Relaxed structures: Ti2Ta3WC3

In Ti2Ta3WC3, every Ta atom was replaced by Zr, Mo or Hf. Each began in the structure of Ti2Ta3WC3, and the atoms and the lattice relaxed within its symmetry.

Ti2Ta3WC3 (P3m1), relaxed in PBEsol (our DFT code):
{"group": "P3m1", "cell": {"a": 3.051, "c": 14.544}, "sites": [["C", "1b", "1/3", "2/3", 0.3346], ["C", "1b", "1/3", "2/3", 0.665], ["C", "1b", "1/3", "2/3", 0.9993], ["Ta", "1a", 0, 0, 0.9125], ["Ta", "1c", "2/3", "1/3", 0.0862], ["Ta", "1c", "2/3", "1/3", 0.4204], ["Ti", "1a", 0, 0, 0.253], ["Ti", "1c", "2/3", "1/3", 0.7456], ["W", "1a", 0, 0, 0.5834]]}

Ti2Ta3WC3 (P3m1), relaxed in LDA (VASP):
{"group": "P3m1", "cell": {"a": 3.037, "c": 14.452}, "sites": [["C", "1b", "1/3", "2/3", 0.3342], ["C", "1b", "1/3", "2/3", 0.6655], ["C", "1b", "1/3", "2/3", 0.9993], ["Ta", "1a", 0, 0, 0.9121], ["Ta", "1c", "2/3", "1/3", 0.0866], ["Ta", "1c", "2/3", "1/3", 0.4205], ["Ti", "1a", 0, 0, 0.2526], ["Ti", "1c", "2/3", "1/3", 0.7459], ["W", "1a", 0, 0, 0.5833]]}

Ti2Ta3WC3 (P3m1), relaxed in SOGGA (VASP):
{"group": "P3m1", "cell": {"a": 3.046, "c": 14.533}, "sites": [["C", "1b", "1/3", "2/3", 0.3344], ["C", "1b", "1/3", "2/3", 0.6652], ["C", "1b", "1/3", "2/3", 0.9993], ["Ta", "1a", 0, 0, 0.9125], ["Ta", "1c", "2/3", "1/3", 0.0862], ["Ta", "1c", "2/3", "1/3", 0.4204], ["Ti", "1a", 0, 0, 0.253], ["Ti", "1c", "2/3", "1/3", 0.7457], ["W", "1a", 0, 0, 0.5834]]}

Ti2Ta3WC3 (P3m1), relaxed in r2SCAN (our DFT code):
{"group": "P3m1", "cell": {"a": 3.068, "c": 14.632}, "sites": [["C", "1b", "1/3", "2/3", 0.3352], ["C", "1b", "1/3", "2/3", 0.6645], ["C", "1b", "1/3", "2/3", 0.9993], ["Ta", "1a", 0, 0, 0.9125], ["Ta", "1c", "2/3", "1/3", 0.0863], ["Ta", "1c", "2/3", "1/3", 0.4205], ["Ti", "1a", 0, 0, 0.2528], ["Ti", "1c", "2/3", "1/3", 0.746], ["W", "1a", 0, 0, 0.5829]]}

Ti2Ta3WC3 (P3m1), relaxed in HSE06 (our DFT code):
{"group": "P3m1", "cell": {"a": 3.057, "c": 14.616}, "sites": [["C", "1b", "1/3", "2/3", 0.3345], ["C", "1b", "1/3", "2/3", 0.6651], ["C", "1b", "1/3", "2/3", 0.9992], ["Ta", "1a", 0, 0, 0.9127], ["Ta", "1c", "2/3", "1/3", 0.086], ["Ta", "1c", "2/3", "1/3", 0.4202], ["Ti", "1a", 0, 0, 0.2533], ["Ti", "1c", "2/3", "1/3", 0.7456], ["W", "1a", 0, 0, 0.5833]]}

Ti2Ta3WC3 (P3m1), relaxed in HSE12s+SOC (our DFT code):
{"group": "P3m1", "cell": {"a": 3.052, "c": 14.605}, "sites": [["C", "1b", "1/3", "2/3", 0.3343], ["C", "1b", "1/3", "2/3", 0.6654], ["C", "1b", "1/3", "2/3", 0.9992], ["Ta", "1a", 0, 0, 0.9129], ["Ta", "1c", "2/3", "1/3", 0.0857], ["Ta", "1c", "2/3", "1/3", 0.4199], ["Ti", "1a", 0, 0, 0.2535], ["Ti", "1c", "2/3", "1/3", 0.7456], ["W", "1a", 0, 0, 0.5835]]}

Ti2Ta3WC3 (P3m1), relaxed in rev-vdW-DF2 (CP2K):
{"group": "P3m1", "cell": {"a": 3.066, "c": 14.623}, "sites": [["C", "1b", "1/3", "2/3", 0.335], ["C", "1b", "1/3", "2/3", 0.6647], ["C", "1b", "1/3", "2/3", 0.9993], ["Ta", "1a", 0, 0, 0.9125], ["Ta", "1c", "2/3", "1/3", 0.0863], ["Ta", "1c", "2/3", "1/3", 0.4205], ["Ti", "1a", 0, 0, 0.2526], ["Ti", "1c", "2/3", "1/3", 0.7461], ["W", "1a", 0, 0, 0.5829]]}

Ti2Zr3WC3 (P3m1), relaxed in LDA (VASP):
{"group": "P3m1", "cell": {"a": 3.143, "c": 15.159}, "sites": [["C", "1b", "1/3", "2/3", 0.3331], ["C", "1b", "1/3", "2/3", 0.6624], ["C", "1b", "1/3", "2/3", 0.9984], ["Ti", "1a", 0, 0, 0.2629], ["Ti", "1c", "2/3", "1/3", 0.7342], ["W", "1a", 0, 0, 0.5893], ["Zr", "1a", 0, 0, 0.9121], ["Zr", "1c", "2/3", "1/3", 0.0843], ["Zr", "1c", "2/3", "1/3", 0.4233]]}

Ti2Zr3WC3 (P3m1), relaxed in SOGGA (VASP):
{"group": "P3m1", "cell": {"a": 3.154, "c": 15.266}, "sites": [["C", "1b", "1/3", "2/3", 0.3337], ["C", "1b", "1/3", "2/3", 0.662], ["C", "1b", "1/3", "2/3", 0.9983], ["Ti", "1a", 0, 0, 0.2633], ["Ti", "1c", "2/3", "1/3", 0.7341], ["W", "1a", 0, 0, 0.5892], ["Zr", "1a", 0, 0, 0.9125], ["Zr", "1c", "2/3", "1/3", 0.0837], ["Zr", "1c", "2/3", "1/3", 0.4233]]}

Ti2Zr3WC3 (P3m1), relaxed in r2SCAN (our DFT code):
{"group": "P3m1", "cell": {"a": 3.194, "c": 15.389}, "sites": [["C", "1b", "1/3", "2/3", 0.334], ["C", "1b", "1/3", "2/3", 0.6612], ["C", "1b", "1/3", "2/3", 0.998], ["Ti", "1a", 0, 0, 0.2643], ["Ti", "1c", "2/3", "1/3", 0.7333], ["W", "1a", 0, 0, 0.5893], ["Zr", "1a", 0, 0, 0.9129], ["Zr", "1c", "2/3", "1/3", 0.083], ["Zr", "1c", "2/3", "1/3", 0.4238]]}

Ti2Zr3WC3 (P3m1), relaxed in HSE06 (our DFT code):
{"group": "P3m1", "cell": {"a": 3.189, "c": 15.331}, "sites": [["C", "1b", "1/3", "2/3", 0.3342], ["C", "1b", "1/3", "2/3", 0.661], ["C", "1b", "1/3", "2/3", 0.998], ["Ti", "1a", 0, 0, 0.2652], ["Ti", "1c", "2/3", "1/3", 0.7308], ["W", "1a", 0, 0, 0.5904], ["Zr", "1a", 0, 0, 0.9142], ["Zr", "1c", "2/3", "1/3", 0.0825], ["Zr", "1c", "2/3", "1/3", 0.4236]]}

Ti2Zr3WC3 (P3m1), relaxed in HSE12s+SOC (our DFT code):
{"group": "P3m1", "cell": {"a": 3.182, "c": 15.342}, "sites": [["C", "1b", "1/3", "2/3", 0.334], ["C", "1b", "1/3", "2/3", 0.6615], ["C", "1b", "1/3", "2/3", 0.998], ["Ti", "1a", 0, 0, 0.2651], ["Ti", "1c", "2/3", "1/3", 0.7315], ["W", "1a", 0, 0, 0.59], ["Zr", "1a", 0, 0, 0.914], ["Zr", "1c", "2/3", "1/3", 0.0824], ["Zr", "1c", "2/3", "1/3", 0.4234]]}

Ti2Mo3WC3 (P3m1), relaxed in LDA (VASP):
{"group": "P3m1", "cell": {"a": 2.996, "c": 14.004}, "sites": [["C", "1b", "1/3", "2/3", 0.0001], ["C", "1b", "1/3", "2/3", 0.3332], ["C", "1b", "1/3", "2/3", 0.6672], ["Mo", "1a", 0, 0, 0.9169], ["Mo", "1c", "2/3", "1/3", 0.0832], ["Mo", "1c", "2/3", "1/3", 0.4182], ["Ti", "1a", 0, 0, 0.2494], ["Ti", "1c", "2/3", "1/3", 0.751], ["W", "1a", 0, 0, 0.5808]]}

Ti2Mo3WC3 (P3m1), relaxed in SOGGA (VASP):
{"group": "P3m1", "cell": {"a": 3.004, "c": 14.07}, "sites": [["C", "1b", "1/3", "2/3", 0.0001], ["C", "1b", "1/3", "2/3", 0.3334], ["C", "1b", "1/3", "2/3", 0.6668], ["Mo", "1a", 0, 0, 0.9173], ["Mo", "1c", "2/3", "1/3", 0.0829], ["Mo", "1c", "2/3", "1/3", 0.4182], ["Ti", "1a", 0, 0, 0.2497], ["Ti", "1c", "2/3", "1/3", 0.7507], ["W", "1a", 0, 0, 0.581]]}

Ti2Mo3WC3 (P3m1), relaxed in r2SCAN (our DFT code):
{"group": "P3m1", "cell": {"a": 3.028, "c": 14.167}, "sites": [["C", "1b", "1/3", "2/3", 0.0001], ["C", "1b", "1/3", "2/3", 0.3335], ["C", "1b", "1/3", "2/3", 0.6663], ["Mo", "1a", 0, 0, 0.9169], ["Mo", "1c", "2/3", "1/3", 0.0831], ["Mo", "1c", "2/3", "1/3", 0.4187], ["Ti", "1a", 0, 0, 0.2494], ["Ti", "1c", "2/3", "1/3", 0.751], ["W", "1a", 0, 0, 0.5809]]}

Ti2Mo3WC3 (P3m1), relaxed in HSE06 (our DFT code):
{"group": "P3m1", "cell": {"a": 3.013, "c": 14.07}, "sites": [["C", "1b", "1/3", "2/3", 0.0001], ["C", "1b", "1/3", "2/3", 0.3334], ["C", "1b", "1/3", "2/3", 0.6668], ["Mo", "1a", 0, 0, 0.9176], ["Mo", "1c", "2/3", "1/3", 0.0825], ["Mo", "1c", "2/3", "1/3", 0.4184], ["Ti", "1a", 0, 0, 0.2495], ["Ti", "1c", "2/3", "1/3", 0.7511], ["W", "1a", 0, 0, 0.5807]]}

Ti2Mo3WC3 (P3m1), relaxed in HSE12s+SOC (our DFT code):
{"group": "P3m1", "cell": {"a": 3.005, "c": 14.061}, "sites": [["C", "1b", "1/3", "2/3", 0.0001], ["C", "1b", "1/3", "2/3", 0.333], ["C", "1b", "1/3", "2/3", 0.6673], ["Mo", "1a", 0, 0, 0.9177], ["Mo", "1c", "2/3", "1/3", 0.0824], ["Mo", "1c", "2/3", "1/3", 0.418], ["Ti", "1a", 0, 0, 0.2494], ["Ti", "1c", "2/3", "1/3", 0.7512], ["W", "1a", 0, 0, 0.5811]]}

Ti2Hf3WC3 (P3m1), relaxed in LDA (VASP):
{"group": "P3m1", "cell": {"a": 3.115, "c": 14.968}, "sites": [["C", "1b", "1/3", "2/3", 0.3337], ["C", "1b", "1/3", "2/3", 0.6635], ["C", "1b", "1/3", "2/3", 0.9985], ["Hf", "1a", 0, 0, 0.9123], ["Hf", "1c", "2/3", "1/3", 0.0842], ["Hf", "1c", "2/3", "1/3", 0.4223], ["Ti", "1a", 0, 0, 0.2604], ["Ti", "1c", "2/3", "1/3", 0.7378], ["W", "1a", 0, 0, 0.5873]]}

Ti2Hf3WC3 (P3m1), relaxed in SOGGA (VASP):
{"group": "P3m1", "cell": {"a": 3.129, "c": 15.072}, "sites": [["C", "1b", "1/3", "2/3", 0.334], ["C", "1b", "1/3", "2/3", 0.663], ["C", "1b", "1/3", "2/3", 0.9984], ["Hf", "1a", 0, 0, 0.9127], ["Hf", "1c", "2/3", "1/3", 0.0838], ["Hf", "1c", "2/3", "1/3", 0.4224], ["Ti", "1a", 0, 0, 0.2609], ["Ti", "1c", "2/3", "1/3", 0.7375], ["W", "1a", 0, 0, 0.5874]]}

Ti2Hf3WC3 (P3m1), relaxed in r2SCAN (our DFT code):
{"group": "P3m1", "cell": {"a": 3.16, "c": 15.189}, "sites": [["C", "1b", "1/3", "2/3", 0.3343], ["C", "1b", "1/3", "2/3", 0.6625], ["C", "1b", "1/3", "2/3", 0.9984], ["Hf", "1a", 0, 0, 0.9128], ["Hf", "1c", "2/3", "1/3", 0.0836], ["Hf", "1c", "2/3", "1/3", 0.4227], ["Ti", "1a", 0, 0, 0.2612], ["Ti", "1c", "2/3", "1/3", 0.7376], ["W", "1a", 0, 0, 0.5869]]}

Ti2Hf3WC3 (P3m1), relaxed in HSE06 (our DFT code):
{"group": "P3m1", "cell": {"a": 3.155, "c": 15.196}, "sites": [["C", "1b", "1/3", "2/3", 0.3338], ["C", "1b", "1/3", "2/3", 0.6628], ["C", "1b", "1/3", "2/3", 0.9985], ["Hf", "1a", 0, 0, 0.9135], ["Hf", "1c", "2/3", "1/3", 0.0837], ["Hf", "1c", "2/3", "1/3", 0.4229], ["Ti", "1a", 0, 0, 0.262], ["Ti", "1c", "2/3", "1/3", 0.7358], ["W", "1a", 0, 0, 0.5872]]}

Ti2Hf3WC3 (P3m1), relaxed in HSE12s+SOC (our DFT code):
{"group": "P3m1", "cell": {"a": 3.152, "c": 15.18}, "sites": [["C", "1b", "1/3", "2/3", 0.3337], ["C", "1b", "1/3", "2/3", 0.663], ["C", "1b", "1/3", "2/3", 0.9984], ["Hf", "1a", 0, 0, 0.9134], ["Hf", "1c", "2/3", "1/3", 0.0835], ["Hf", "1c", "2/3", "1/3", 0.4226], ["Ti", "1a", 0, 0, 0.262], ["Ti", "1c", "2/3", "1/3", 0.7361], ["W", "1a", 0, 0, 0.5873]]}

Ti2Hf3WC3 (P3m1), relaxed in rev-vdW-DF2 (CP2K):
{"group": "P3m1", "cell": {"a": 3.154, "c": 15.15}, "sites": [["C", "1b", "1/3", "2/3", 0.3339], ["C", "1b", "1/3", "2/3", 0.663], ["C", "1b", "1/3", "2/3", 0.9986], ["Hf", "1a", 0, 0, 0.9126], ["Hf", "1c", "2/3", "1/3", 0.0842], ["Hf", "1c", "2/3", "1/3", 0.4223], ["Ti", "1a", 0, 0, 0.2601], ["Ti", "1c", "2/3", "1/3", 0.7384], ["W", "1a", 0, 0, 0.5869]]}

Ti2Zr3WC3 (P3m1), held on the lattice of Ti2Ta3WC3, relaxed in PBEsol (our DFT code):
{"group": "P3m1", "cell": {"a": 3.051, "c": 14.544}, "sites": [["C", "1b", "1/3", "2/3", 0.3293], ["C", "1b", "1/3", "2/3", 0.6663], ["C", "1b", "1/3", "2/3", 0.9991], ["Ti", "1a", 0, 0, 0.2553], ["Ti", "1c", "2/3", "1/3", 0.7425], ["W", "1a", 0, 0, 0.5879], ["Zr", "1a", 0, 0, 0.9088], ["Zr", "1c", "2/3", "1/3", 0.0886], ["Zr", "1c", "2/3", "1/3", 0.4223]]}

Ti2Zr3WC3 (P3m1), held on the lattice of Ti2Ta3WC3, relaxed in LDA (VASP):
{"group": "P3m1", "cell": {"a": 3.036, "c": 14.453}, "sites": [["C", "1b", "1/3", "2/3", 0.3285], ["C", "1b", "1/3", "2/3", 0.667], ["C", "1b", "1/3", "2/3", 0.9993], ["Ti", "1a", 0, 0, 0.2543], ["Ti", "1c", "2/3", "1/3", 0.7432], ["W", "1a", 0, 0, 0.5879], ["Zr", "1a", 0, 0, 0.9085], ["Zr", "1c", "2/3", "1/3", 0.0894], ["Zr", "1c", "2/3", "1/3", 0.422]]}

Ti2Zr3WC3 (P3m1), held on the lattice of Ti2Ta3WC3, relaxed in SOGGA (VASP):
{"group": "P3m1", "cell": {"a": 3.046, "c": 14.533}, "sites": [["C", "1b", "1/3", "2/3", 0.3293], ["C", "1b", "1/3", "2/3", 0.6664], ["C", "1b", "1/3", "2/3", 0.999], ["Ti", "1a", 0, 0, 0.2551], ["Ti", "1c", "2/3", "1/3", 0.7426], ["W", "1a", 0, 0, 0.5879], ["Zr", "1a", 0, 0, 0.9088], ["Zr", "1c", "2/3", "1/3", 0.0886], ["Zr", "1c", "2/3", "1/3", 0.4222]]}

Ti2Zr3WC3 (P3m1), held on the lattice of Ti2Ta3WC3, relaxed in r2SCAN (our DFT code):
{"group": "P3m1", "cell": {"a": 3.068, "c": 14.632}, "sites": [["C", "1b", "1/3", "2/3", 0.3297], ["C", "1b", "1/3", "2/3", 0.6658], ["C", "1b", "1/3", "2/3", 0.9989], ["Ti", "1a", 0, 0, 0.2561], ["Ti", "1c", "2/3", "1/3", 0.7428], ["W", "1a", 0, 0, 0.5875], ["Zr", "1a", 0, 0, 0.9086], ["Zr", "1c", "2/3", "1/3", 0.0879], ["Zr", "1c", "2/3", "1/3", 0.4226]]}

Ti2Zr3WC3 (P3m1), held on the lattice of Ti2Ta3WC3, relaxed in HSE06 (our DFT code):
{"group": "P3m1", "cell": {"a": 3.058, "c": 14.615}, "sites": [["C", "1b", "1/3", "2/3", 0.3297], ["C", "1b", "1/3", "2/3", 0.6663], ["C", "1b", "1/3", "2/3", 0.9989], ["Ti", "1a", 0, 0, 0.2568], ["Ti", "1c", "2/3", "1/3", 0.7423], ["W", "1a", 0, 0, 0.5875], ["Zr", "1a", 0, 0, 0.9094], ["Zr", "1c", "2/3", "1/3", 0.0869], ["Zr", "1c", "2/3", "1/3", 0.4221]]}

Ti2Zr3WC3 (P3m1), held on the lattice of Ti2Ta3WC3, relaxed in HSE12s+SOC (our DFT code):
{"group": "P3m1", "cell": {"a": 3.052, "c": 14.605}, "sites": [["C", "1b", "1/3", "2/3", 0.3298], ["C", "1b", "1/3", "2/3", 0.6663], ["C", "1b", "1/3", "2/3", 0.9988], ["Ti", "1a", 0, 0, 0.2571], ["Ti", "1c", "2/3", "1/3", 0.7421], ["W", "1a", 0, 0, 0.5874], ["Zr", "1a", 0, 0, 0.9096], ["Zr", "1c", "2/3", "1/3", 0.0869], ["Zr", "1c", "2/3", "1/3", 0.4221]]}
